BaSr2Pd2Cd2 (C2/c)

This crystal was built from Ba3Pd2Zn2 (Immm) by replacing Zn by Cd, then replacing 66.7% of the Ba by Sr in an ordered pattern.

Method
We optimised the atoms and lattice with plane-wave r2SCAN in VASP, keeping the symmetry. We then ran mTASK (VASP) on the result. For comparison we relaxed it with PBEsol (VASP) and the machine-learned potential PET-OMat-S.

Computing times, on virtual CPUs of a shared Intel Xeon server
Method | k-points | One run
r2SCAN (VASP) | 5×5×5 | not given
r2SCAN (GPAW) | 5×5×5 | 28 min on 8 CPUs
PBEsol (VASP) | 5×5×5 | not given
mTASK (VASP) | 5×5×5 | not given
PET-OMat-S | n/a | under 1 s on 1 CPU
One run is the wall time to compute the 14-atom cell from scratch, at fixed geometry with those k-points, plus any analysis of its bands, orbitals and charges, which differs between methods.

mTASK is a more strongly nonlocal form of the meta-GGA TASK, made for the gaps of low-dimensional materials. The density of states is a broadened average over interpolated bands, and can be 20% or more from the value at the Fermi level itself.

Properties
Formation energy (eV/atom): r2SCAN gives −0.469, PBEsol gives −0.410, PET-OMat-S gives −0.455
Volume per atom (Å³): r2SCAN gives 30.22, PBEsol gives 28.82, PET-OMat-S gives 31.15
Bulk modulus (GPa): PET-OMat-S gives 32
Density of states within 0.4 eV of E_F (states/eV per atom): r2SCAN gives 0.49, PBEsol gives 0.50, mTASK gives 0.43

It has no band gap in r2SCAN. OFR2 in the program VASP has no result, as it failed a test of convergence.

Stability
At 0 K, PET-OMat-S finds no imaginary vibration in a supercell of 56 atoms. Its r2SCAN energy of mixing from Ba3Pd2Cd2 and Sr3Pd2Cd2 in the Immm structure is +4 meV/atom.

Structure
The crystal is monoclinic, C2/c (No. 15), with a = 6.382 Å, b = 20.842 Å, c = 6.362 Å, β = 90.9°. Its sites are Cd 8f (0.241, 0.1813, 0.000); Pd 4e (0, 0.1009, 3/4), 4e (0, 0.6074, 1/4); Sr 4d (1/4, 3/4, 0), 4e (0, 0.0630, 1/4); Ba 4e (0, 0.4390, 1/4).